Monoclinic Zr2GeS5Te from first principles

This crystal was built from Hf3S5Te (P31m; itself made from HfS2 by substitution) by replacing Hf by Ge, then replacing 66.7% of the Ge by Zr in an ordered pattern.

Structure relaxed by r2SCAN+rVV10 in our DFT code. Also run on that structure: the hybrid HSE06 (our DFT code). Relaxed separately: rVV10 (our DFT code) and LDA (VASP).

Computing times, on virtual CPUs of a shared AMD EPYC server
Method | k-points | One run
r2SCAN+rVV10 (our DFT code) | 6×6×5 | 1.7 min on 1 CPU
rVV10 (our DFT code) | 6×6×5 | 67 s on 1 CPU
LDA (VASP) | 6×6×5 | not given
HSE06 (our DFT code) | 3×3×3 | 86 s on 1 CPU
One run is the wall time to compute the 9-atom cell from scratch, at fixed geometry with those k-points, plus any analysis of its bands, orbitals and charges, which differs between methods. Semilocal runs correct the energies, forces and stresses of HSE06 (our DFT code) for a coarse k-mesh, and a single run's time leaves them out.

Spin-orbit coupling is left out of the properties listed below, though the crystal holds Te. The formation energy's elemental references include the S8 molecule. The HSE06 k-mesh is coarse, which can put its gap about 0.05 eV off.

Monoclinic, Cm (No. 8), with a = 6.375 Å, b = 11.314 Å, c = 6.193 Å, β = 94.6°
S 4b (0.168, 0.1698, 0.258), 4b (0.495, 0.1741, 0.765), 2a (0.625, 0, 0.208)
Te 2a (0.997, 0, 0.746)
Zr 4b (0.331, 0.3210, 0.049)
Ge 2a (0.391, 0, 0.902)

Property | r2SCAN+rVV10 | HSE06 | rVV10 | LDA
Band gap (eV) | 0.97 | 1.45 | 0.52 | 0.31
Formation energy (eV/atom) | −1.195 | n/a | −1.077 | −1.051
Volume per atom (Å³) | 24.73 | n/a | 25.09 | 22.97
Bulk modulus (GPa) | n/a | n/a | 29 | n/a
Shear modulus (GPa) | n/a | n/a | 15 | n/a

In r2SCAN+rVV10 the gap is indirect; the valence edge is mainly Te p and S p.

At 0 K, r2SCAN+rVV10 finds no imaginary vibration at the zone centre. Its r2SCAN+rVV10 energy of mixing from Ge3S5Te and Zr3S5Te in the P31m structure is +41 meV/atom.